Relaxed structures: PdAg3

The crystal structure of PdAg3 was changed from Pm-3m to P63/mmc or I4/mmm. The composition was held, and the atoms and the lattice relaxed within each structure's symmetry.

PdAg3 (Pm-3m), relaxed in LDA (VASP):
{"group": "Pm-3m", "cell": {"a": 3.961}, "sites": [["Ag", "3c", 0, 0.5, 0.5], ["Pd", "1a", 0, 0, 0]]}

PdAg3 (Pm-3m), relaxed in vdW-DF3-opt2 (Quantum ESPRESSO):
{"group": "Pm-3m", "cell": {"a": 4.045}, "sites": [["Ag", "3c", 0, 0.5, 0.5], ["Pd", "1a", 0, 0, 0]]}

PdAg3 (P63/mmc), relaxed in LDA (VASP):
{"group": "P6_3/mmc", "cell": {"a": 5.59, "c": 4.593}, "sites": [["Ag", "6h", 0.1677, 0.3354, 0.25], ["Pd", "2d", "1/3", "2/3", 0.75]]}

PdAg3 (P63/mmc), relaxed in vdW-DF3-opt2 (Quantum ESPRESSO):
{"group": "P6_3/mmc", "cell": {"a": 5.716, "c": 4.684}, "sites": [["Ag", "6h", 0.1678, 0.3357, 0.25], ["Pd", "2d", "1/3", "2/3", 0.75]]}

PdAg3 (I4/mmm), relaxed in r2SCAN (our DFT code):
{"group": "I4/mmm", "cell": {"a": 4.088, "c": 7.946}, "sites": [["Ag", "2b", 0, 0, 0.5], ["Ag", "4d", 0, 0.5, 0.25], ["Pd", "2a", 0, 0, 0]]}

PdAg3 (I4/mmm), relaxed in PBEsol (our DFT code):
{"group": "I4/mmm", "cell": {"a": 4.038, "c": 7.872}, "sites": [["Ag", "2b", 0, 0, 0.5], ["Ag", "4d", 0, 0.5, 0.25], ["Pd", "2a", 0, 0, 0]]}

PdAg3 (I4/mmm), relaxed in LDA (VASP):
{"group": "I4/mmm", "cell": {"a": 3.994, "c": 7.78}, "sites": [["Ag", "2b", 0, 0, 0.5], ["Ag", "4d", 0, 0.5, 0.25], ["Pd", "2a", 0, 0, 0]]}

PdAg3 (I4/mmm), relaxed in vdW-DF3-opt2 (Quantum ESPRESSO):
{"group": "I4/mmm", "cell": {"a": 4.081, "c": 7.946}, "sites": [["Ag", "2b", 0, 0, 0.5], ["Ag", "4d", 0, 0.5, 0.25], ["Pd", "2a", 0, 0, 0]]}

PdAg3 (I4/mmm), relaxed in r2SCAN+SOC (our DFT code):
{"group": "I4/mmm", "cell": {"a": 4.087, "c": 7.949}, "sites": [["Ag", "2b", 0, 0, 0.5], ["Ag", "4d", 0, 0.5, 0.25], ["Pd", "2a", 0, 0, 0]]}
